Relaxed structures: Ge7SiC8

In Ge7SiC8, every Ge atom was replaced by Ti, Sn or Pb. Each began in the structure of Ge7SiC8, and the atoms and the lattice relaxed within its symmetry.

Sn7SiC8 (P3m1), held on the lattice of Ge7SiC8, relaxed in rev-vdW-DF2 (VASP):
{"group": "P3m1", "cell": {"a": 2.992, "c": 26.694}, "sites": [["C", "1a", 0, 0, 0.0691], ["C", "1a", 0, 0, 0.2046], ["C", "1a", 0, 0, 0.5565], ["C", "1a", 0, 0, 0.7898], ["C", "1b", "1/3", "2/3", 0.1884], ["C", "1b", "1/3", "2/3", 0.6716], ["C", "1c", "2/3", "1/3", 0.2938], ["C", "1c", "2/3", "1/3", 0.8056], ["Si", "1a", 0, 0, 0.274], ["Sn", "1a", 0, 0, 0.4779], ["Sn", "1a", 0, 0, 0.7102], ["Sn", "1a", 0, 0, 0.9908], ["Sn", "1b", "1/3", "2/3", 0.1086], ["Sn", "1b", "1/3", "2/3", 0.5956], ["Sn", "1c", "2/3", "1/3", 0.3752], ["Sn", "1c", "2/3", "1/3", 0.8883]]}
